Relaxed structures: Ge5Si3

In Ge5Si3, every Si atom was replaced by C or Sn. Each began in the structure of Ge5Si3, and the atoms and the lattice relaxed within its symmetry.

Ge5Si3 (Pmm2), relaxed in PBEsol (VASP):
{"group": "Pmm2", "cell": {"a": 3.94, "b": 7.879, "c": 5.57}, "sites": [["Ge", "1a", 0, 0, 0.7584], ["Ge", "1b", 0, 0.5, 0.7475], ["Ge", "1c", 0.5, 0, 0.5], ["Ge", "2h", 0.5, 0.2542, 0.247], ["Si", "1d", 0.5, 0.5, 0.5], ["Si", "2g", 0, 0.2522, 0]]}

Ge5Sn3 (Pmm2), relaxed in PBEsol (VASP):
{"group": "Pmm2", "cell": {"a": 4.244, "b": 8.494, "c": 6.007}, "sites": [["Ge", "1a", 0, 0, 0.7236], ["Ge", "1b", 0, 0.5, 0.7597], ["Ge", "1c", 0.5, 0, 0.4981], ["Ge", "2h", 0.5, 0.2374, 0.259], ["Sn", "1d", 0.5, 0.5, 0.501], ["Sn", "2g", 0, 0.2416, 0.9998]]}
